Relaxed structures: Sn2SSe3

Biaxial strain was applied to Sn2SSe3 in the (001) plane. Positive strain is tensile. Indices refer to the conventional cell of the ordered crystal (P2/m). On the hexagonal axes of the simpler crystal in which S and Se aren't told apart, (001) is of the type {0001}. The atoms and the rest of the lattice relaxed, so that the only stress is the imposed one.

Sn2SSe3 (P2/m), relaxed in PBE+D3(BJ) (VASP):
{"group": "P2/m", "cell": {"a": 6.57, "b": 3.8, "c": 11.94, "beta": 90.08}, "sites": [["S", "2m", 0.3327, 0, 0.1203], ["Se", "2m", 0.3344, 0, 0.6347], ["Se", "2n", 0.1661, 0.5, 0.8652], ["Se", "2n", 0.1671, 0.5, 0.3653], ["Sn", "1a", 0, 0, 0], ["Sn", "1c", 0, 0, 0.5], ["Sn", "1e", 0.5, 0.5, 0], ["Sn", "1h", 0.5, 0.5, 0.5]]}

Sn2SSe3 (P2/m), +1.2% biaxial strain in the (001) plane, relaxed in PBE+D3(BJ) (VASP):
{"group": "P2/m", "cell": {"a": 6.65, "b": 3.846, "c": 11.774, "beta": 90.11}, "sites": [["S", "2m", 0.3328, 0, 0.1206], ["Se", "2m", 0.3345, 0, 0.6353], ["Se", "2n", 0.1661, 0.5, 0.8646], ["Se", "2n", 0.167, 0.5, 0.3647], ["Sn", "1a", 0, 0, 0], ["Sn", "1c", 0, 0, 0.5], ["Sn", "1e", 0.5, 0.5, 0], ["Sn", "1h", 0.5, 0.5, 0.5]]}

Sn2SSe3 (P2/m), +2.4% biaxial strain in the (001) plane, relaxed in PBE+D3(BJ) (VASP):
{"group": "P2/m", "cell": {"a": 6.729, "b": 3.891, "c": 11.59, "beta": 90.16}, "sites": [["S", "2m", 0.3329, 0, 0.1211], ["Se", "2m", 0.3347, 0, 0.6362], ["Se", "2n", 0.1659, 0.5, 0.8638], ["Se", "2n", 0.1669, 0.5, 0.3638], ["Sn", "1a", 0, 0, 0], ["Sn", "1c", 0, 0, 0.5], ["Sn", "1e", 0.5, 0.5, 0], ["Sn", "1h", 0.5, 0.5, 0.5]]}

Sn2SSe3 (P2/m), +3.6% biaxial strain in the (001) plane, relaxed in PBE+D3(BJ) (VASP):
{"group": "P2/m", "cell": {"a": 6.808, "b": 3.937, "c": 11.389, "beta": 90.17}, "sites": [["S", "2m", 0.3328, 0, 0.1218], ["Se", "2m", 0.3347, 0, 0.6372], ["Se", "2n", 0.1659, 0.5, 0.8627], ["Se", "2n", 0.1669, 0.5, 0.3627], ["Sn", "1a", 0, 0, 0], ["Sn", "1c", 0, 0, 0.5], ["Sn", "1e", 0.5, 0.5, 0], ["Sn", "1h", 0.5, 0.5, 0.5]]}

Sn2SSe3 (P2/m), +3.6% biaxial strain in the (001) plane, other dimensions held, relaxed in PBE+D3(BJ) (VASP):
{"group": "P2/m", "cell": {"a": 6.808, "b": 3.937, "c": 11.936, "beta": 90.09}, "sites": [["S", "2m", 0.3325, 0, 0.1166], ["Se", "2m", 0.3341, 0, 0.6316], ["Se", "2n", 0.166, 0.5, 0.8682], ["Se", "2n", 0.1668, 0.5, 0.3684], ["Sn", "1a", 0, 0, 0], ["Sn", "1c", 0, 0, 0.5], ["Sn", "1e", 0.5, 0.5, 0], ["Sn", "1h", 0.5, 0.5, 0.5]]}
